Relaxed structures: GeSb2Se4

In a sheet of GeSb2Se4, every Se atom was replaced by S or Te. Each began in the structure of GeSb2Se4, and the atoms and the in-plane lattice relaxed within its symmetry.

A sheet of GeSb2S4, relaxed in rev-vdW-DF2 (Quantum ESPRESSO):
7
Lattice="3.8507 0 0 -1.9253 3.3348 0 0 0 23.0085" pbc="T T F"
S 0 0 6.485
Sb 1.925 1.112 7.956
S 0 2.223 9.807
Sb 0 0 11.649
S 1.925 1.112 13.156
Ge 0 2.223 15.376
S 0 0 16.546
